Relaxed structures: InGaS2

A second layer was laid on a sheet of InGaS2, in different stackings. The atoms and the in-plane lattice relaxed, and the threefold axis kept the layers from sliding.

A sheet of InGaS2, relaxed in PBE+D3(BJ) (GPAW):
4
Lattice="3.7251 0 0 -1.8625 3.226 0 0 0 17.928" pbc="T T F"
S 0 0 6.491
In 0 2.151 7.765
Ga 0 2.151 10.388
S 0 0 11.442

A sheet of InGaS2, two layers, parallel, S over a hollow, relaxed in PBE+D3(BJ) (GPAW):
8
Lattice="3.7269 0 0 -1.8635 3.2276 0 0 0 25.9011" pbc="T T F"
S 1.863 1.076 6.534
In 0 0 7.807
Ga 0 0 10.428
S 1.863 1.076 11.475
S 0 2.152 14.434
In 1.863 1.076 15.702
Ga 1.863 1.076 18.324
S 0 2.152 19.376

A sheet of InGaS2, two layers, turned 180°, S over Ga, relaxed in PBE+D3(BJ) (GPAW):
8
Lattice="3.7263 0 0 -1.8632 3.2271 0 0 0 25.9011" pbc="T T F"
S 1.863 1.076 6.507
In 0 0 7.78
Ga 0 0 10.401
S 1.863 1.076 11.449
S 0 0 14.46
In 1.863 1.076 15.729
Ga 1.863 1.076 18.351
S 0 0 19.404

A sheet of InGaS2, two layers, turned 180°, S over S, relaxed in PBE+D3(BJ) (GPAW):
8
Lattice="3.7222 0 0 -1.8611 3.2235 0 0 0 26.6011" pbc="T T F"
S 1.861 1.074 6.536
In 0 0 7.812
Ga 0 0 10.433
S 1.861 1.074 11.487
S 1.861 1.074 15.122
In 0 2.149 16.397
Ga 0 2.149 19.02
S 1.861 1.074 20.075
